Computed properties of Sc3Ni4Zn2 (C2/m)

Sc3Ni4Zn2 was derived from Sc3Pd4Zn2 (C2/m) by replacing Pd by Ni.

r2SCAN: meta-GGA DFT, gave the structure
HSE06: hybrid DFT, relaxed for itself
PBEsol: plane-wave DFT, relaxed for itself
HISS+SOC: hybrid DFT, relaxed for itself

Computing times, on virtual CPUs of a shared AMD EPYC server
Method | k-points | One run
r2SCAN | 9×9×4 | 98 s on 1 CPU
PBEsol | 9×9×4 | 63 s on 1 CPU
r2SCAN+rVV10 | 9×9×4 | 57 s on 1 CPU
HSE06 | 9×9×4 | 57 s on 8 CPUs
HISS+SOC | 9×9×4 | 4.4 min on 16 CPUs
One run is the wall time to compute the 9-atom cell from scratch, at fixed geometry with those k-points, plus any analysis of its bands, orbitals and charges, which differs between methods.

The properties listed below are for a state with no moment on Ni. HSE06 tends to make a metal's bands too wide and its moments too large, so a GGA is often nearer to measurement. HISS+SOC tends to make a metal's bands too wide and its moments too large, so a GGA is often nearer to measurement. HISS is a doubly range-separated hybrid on PBE, with exact exchange only at middle range. The density of states is a broadened average over interpolated bands, and can be 20% or more from the value at the Fermi level itself.

The crystal is monoclinic (C2/m). Its primitive cell in extended XYZ format, in Å:
9
Lattice="3.79 -2.2108 0.0283 3.79 2.2108 0.0283 -1.2054 0 7.8534" pbc="T T T"
Sc 0 0 0
Sc 2.474 0 1.936
Sc 3.901 0 5.974
Zn 1.394 0 4.645
Zn 4.981 0 3.265
Ni -0.096 0 2.707
Ni 6.471 0 5.203
Ni 1.356 0 7.081
Ni 5.019 0 0.829

At 0 K, PBEsol finds no imaginary vibration at the zone centre.

Property | Method and value
Formation energy (eV/atom) | r2SCAN gives −0.407, HSE06 gives −0.427, PBEsol gives −0.423
Volume per atom (Å³) | r2SCAN gives 14.64, HSE06 gives 14.88, PBEsol gives 14.34, HISS+SOC gives 14.78
Bulk modulus (GPa) | r2SCAN gives 116, PBEsol gives 120
Density of states at E_F (states/eV per atom) | r2SCAN gives 0.54, HSE06 gives 0.37, PBEsol gives 0.57, HISS+SOC gives 0.34
Shear modulus (GPa) | r2SCAN gives 42, PBEsol gives 42
Debye temperature from elasticity (K) | r2SCAN gives 352, PBEsol gives 350
Highest phonon at Γ (cm⁻¹) | PBEsol gives 266

It has no band gap in r2SCAN, and the states at the Fermi level are mainly Ni d and Sc d. It has none in HSE06 or HISS+SOC either.